Crystal record: Re2V2S7Te (P3m1)

Re2V2S7Te was modelled from Mo2V2S7Te (P3m1; itself made from MoS2 by substitution) by replacing Mo by Re.

Structure relaxed by PBE+D3(BJ) in the program GPAW. Also run on that structure: LDA (VASP).

Computing times, on virtual CPUs of a shared server
Method | k-points | One run
PBE+D3(BJ) (GPAW) | 11×11×1 | 9.4 min on 8 CPUs
LDA (VASP) | 11×11×1 | not given
One run is the wall time to compute the 12-atom cell from scratch, at fixed geometry with those k-points, plus any analysis of its bands, orbitals and charges, which differs between methods.

A machine-learned potential finds that this structure, once disturbed, distorts and gains at least 12 meV per atom. The density of states is a broadened average over interpolated bands, and can be 20% or more from the value at the Fermi level itself. The formation energy's elemental references include the S8 molecule. The spins were started parallel, and another order may lie lower.

data_Re2V2S7Te
_symmetry_space_group_name_H-M 'P3m1'
_symmetry_Int_Tables_number 156
_cell_length_a 3.173
_cell_length_b 3.173
_cell_length_c 23.637
_cell_angle_alpha 90
_cell_angle_beta 90
_cell_angle_gamma 120
loop_
_atom_site_label
_atom_site_fract_x
_atom_site_fract_y
_atom_site_fract_z
S1 0 0 0.1795
S2 0.3333 0.6667 0.4472
S3 0 0 0.0556
S4 0.3333 0.6667 0.8114
S5 0 0 0.6974
S6 0.3333 0.6667 0.936
S7 0 0 0.5678
V1 0.3333 0.6667 0.1175
V2 0 0 0.8741
Re1 0 0 0.3846
Re2 0.3333 0.6667 0.6324
Te1 0.3333 0.6667 0.2966

Property | PBE+D3(BJ) | LDA
Formation energy (eV/atom) | −0.644 | n/a
Spin moment per atom (μB) | 0.10 | 0.00
Volume per atom (Å³) | 17.18 | n/a
Density of states within 0.4 eV of E_F (states/eV per atom) | 0.66 | 0.73

It has no band gap in PBE+D3(BJ), and the states at the Fermi level are mainly Re d and V d.